Relaxed structures: SrSc2O4

In SrSc2O4, a fraction x of the Sc atoms was replaced by In. Every composition used one cell of 14 atoms with 4 of these sites, and the atoms and the lattice relaxed.

Sr2Sc3InO8 (Cm), relaxed in PBEsol:
{"group": "Cm", "cell": {"a": 10.446, "b": 3.188, "c": 10.596, "beta": 90.22}, "sites": [["In", "2a", 0.3647, 0, 0.9289], ["O", "2a", 0.0009, 0, 0.4984], ["O", "2a", 0.0028, 0, 0.0066], ["O", "2a", 0.0637, 0.5, 0.2512], ["O", "2a", 0.2266, 0.5, 0.8934], ["O", "2a", 0.2393, 0.5, 0.6027], ["O", "2a", 0.2623, 0, 0.1088], ["O", "2a", 0.2627, 0, 0.3949], ["O", "2a", 0.4395, 0, 0.7451], ["Sc", "2a", 0.1328, 0.5, 0.0734], ["Sc", "2a", 0.136, 0.5, 0.4297], ["Sc", "2a", 0.3659, 0, 0.568], ["Sr", "2a", 0.1135, 0, 0.7474], ["Sr", "2a", 0.3893, 0.5, 0.2514]]}

SrScInO4 (Cmc21), relaxed in PBEsol:
{"group": "Cmc2_1", "cell": {"a": 3.217, "b": 10.513, "c": 10.642}, "sites": [["In", "4a", 0, 0.3636, 0.929], ["O", "4a", 0, 0.0021, 0.0047], ["O", "4a", 0, 0.2601, 0.1067], ["O", "4a", 0, 0.2732, 0.3933], ["O", "4a", 0, 0.4396, 0.7466], ["Sc", "4a", 0, 0.3684, 0.5708], ["Sr", "4a", 0, 0.1129, 0.749]]}

Sr2ScIn3O8 (Cm), relaxed in PBEsol:
{"group": "Cm", "cell": {"a": 10.618, "b": 3.248, "c": 10.631, "beta": 90.12}, "sites": [["In", "2a", 0.1357, 0.5, 0.4275], ["In", "2a", 0.3635, 0, 0.9308], ["In", "2a", 0.3658, 0, 0.571], ["O", "2a", 0.0007, 0, 0.4989], ["O", "2a", 0.0032, 0, 0.0055], ["O", "2a", 0.0602, 0.5, 0.2453], ["O", "2a", 0.2288, 0.5, 0.8945], ["O", "2a", 0.2299, 0.5, 0.6078], ["O", "2a", 0.2601, 0, 0.1074], ["O", "2a", 0.2722, 0, 0.3903], ["O", "2a", 0.445, 0, 0.7516], ["Sc", "2a", 0.1325, 0.5, 0.0705], ["Sr", "2a", 0.113, 0, 0.7509], ["Sr", "2a", 0.3895, 0.5, 0.2481]]}

SrIn2O4 (Cmcm), relaxed in r2SCAN:
{"group": "Cmcm", "cell": {"a": 3.283, "b": 10.732, "c": 10.666}, "sites": [["In", "8f", 0, 0.3647, 0.5706], ["O", "4a", 0, 0, 0], ["O", "4c", 0, 0.4433, 0.75], ["O", "8f", 0, 0.2694, 0.1075], ["Sr", "4c", 0, 0.1109, 0.75]]}

SrIn2O4 (Cmcm), relaxed in PBEsol:
{"group": "Cmcm", "cell": {"a": 3.282, "b": 10.723, "c": 10.613}, "sites": [["In", "8f", 0, 0.3646, 0.5707], ["O", "4a", 0, 0, 0], ["O", "4c", 0, 0.4451, 0.75], ["O", "8f", 0, 0.27, 0.1086], ["Sr", "4c", 0, 0.1106, 0.75]]}
